Crystal record: MnCoGe (P-62m)

The starting structure is a calculated one from the Alexandria database (agm005631106).

The geometry is from PBEsol (our DFT code, 420 eV cutoff) under symmetry constraints. Single-point runs followed with MS-PBEl (VASP). Values from the machine-learned potential PET-OMat-S follow a separate relaxation.

Computing times, on virtual CPUs of a shared AMD EPYC server
Method | k-points | One run
PBEsol (our DFT code) | 6×6×9 | 84 s on 1 CPU
MS-PBEl (VASP) | 6×6×9 | not given
r2SCAN (our DFT code) | 6×6×9 | 82 s on 1 CPU
PET-OMat-S | n/a | under 1 s on 1 CPU
PBEsol+DMFT (w2dynamics) | 14×8×8 | not given
One run is the wall time to compute the 9-atom cell from scratch, at fixed geometry with those k-points, plus any analysis of its bands, orbitals and charges, which differs between methods. DMFT's k-points and times are for primitive cells, which can have fewer atoms, and one run covers its bands and all the iterations of its loop.

The formation energy's elemental references include antiferromagnetic fcc Mn. MS-PBEl is a meta-GGA “made simple”, meant for molecules on metals. Bulk MnCoGe was computed with parallel spins. At its relaxed geometry under PBEsol, the lower of two antiparallel starts ends about 35 meV per magnetic atom higher, and no other order was tried. A review of the runs doubts the bulk modulus and spin moment per atom from r2SCAN (our DFT code), as this method may have relaxed the cell to another structure than the given one.

The crystal is hexagonal, P-62m (No. 189), with a = 6.090 Å, c = 3.493 Å. Its sites are Mn 3f (0, 0.4150, 0); Co 3g (0, 0.7507, 1/2); Ge 1a (0, 0, 0), 2d (1/3, 2/3, 1/2).

Property | Method and value
Formation energy (eV/atom) | PBEsol gives −0.201, PET-OMat-S gives −0.222
Spin moment per atom (μB) | PBEsol gives 1.27, MS-PBEl gives 1.39
Volume per atom (Å³) | PBEsol gives 12.46, PET-OMat-S gives 13.03
Bulk modulus (GPa) | PBEsol gives 172, PET-OMat-S gives 144

It has no band gap in PBEsol, and the states at the Fermi level are mainly Co d and Mn d. The hybrid HISS in our DFT code has no result, as it relaxes the parent to another structure. The hybrid HSE06 in our DFT code has no result, as it relaxes the crystal to another structure. Dynamical mean-field theory (PBEsol+DMFT in w2dynamics; U = 7.3 eV and J = 0.88 eV on Co d; U = 6 eV and J = 0.76 eV on Mn d) describes the paramagnet at 600 K. Such results depend on U and J. The paramagnet is a bad metal, in which d electrons of Mn scatter too strongly to form quasiparticles, so it has no mass enhancement. It has unscreened d moments of up to 3.0 μB.

A sample of this composition has been made, with a cell that fits P63/mmc (quoted by Kalliecharan et al., 2019).

At 0 K, PBEsol finds no imaginary vibration at the zone centre, though PET-OMat-S finds it unstable, with imaginary vibration in a supercell of 72 atoms (down to 40i cm⁻¹).